Relaxed structures: Pd2AuSn2

In Pd2AuSn2, one Sn atom in 12 (6-fold site) was replaced by Al or In. All runs used one cell of 30 atoms, in which the atoms and the lattice relaxed.

Al substituting for Sn (6-fold site) in Pd2AuSn2 (P3m1), 1 in 12, relaxed in PBEsol (VASP):
{"group": "P31m", "cell": {"a": 7.65, "c": 11.172}, "sites": [["Al", "1a", 0, 0, 0.3566], ["Au", "3c", 0, 0.6554, 0.0111], ["Au", "3c", 0, 0.673, 0.5069], ["Pd", "3c", 0, 0.3241, 0.3825], ["Pd", "3c", 0, 0.3287, 0.8875], ["Pd", "3c", 0, 0.6645, 0.7515], ["Pd", "3c", 0, 0.6787, 0.2563], ["Sn", "1a", 0, 0, 0.8367], ["Sn", "2b", "1/3", "2/3", 0.3445], ["Sn", "2b", "1/3", "2/3", 0.8476], ["Sn", "3c", 0, 0.3245, 0.1325], ["Sn", "3c", 0, 0.3384, 0.6292]]}

In substituting for Sn (6-fold site) in Pd2AuSn2 (P3m1), 1 in 12, relaxed in PBEsol (VASP):
{"group": "P31m", "cell": {"a": 7.713, "c": 11.125}, "sites": [["Au", "3c", 0, 0.6583, 0.0094], ["Au", "3c", 0, 0.6714, 0.508], ["In", "1a", 0, 0, 0.3626], ["Pd", "3c", 0, 0.3307, 0.8862], ["Pd", "3c", 0, 0.3388, 0.3839], ["Pd", "3c", 0, 0.6655, 0.7528], ["Pd", "3c", 0, 0.6711, 0.2547], ["Sn", "1a", 0, 0, 0.8403], ["Sn", "2b", "1/3", "2/3", 0.3407], ["Sn", "2b", "1/3", "2/3", 0.8469], ["Sn", "3c", 0, 0.3252, 0.1319], ["Sn", "3c", 0, 0.3366, 0.6304]]}
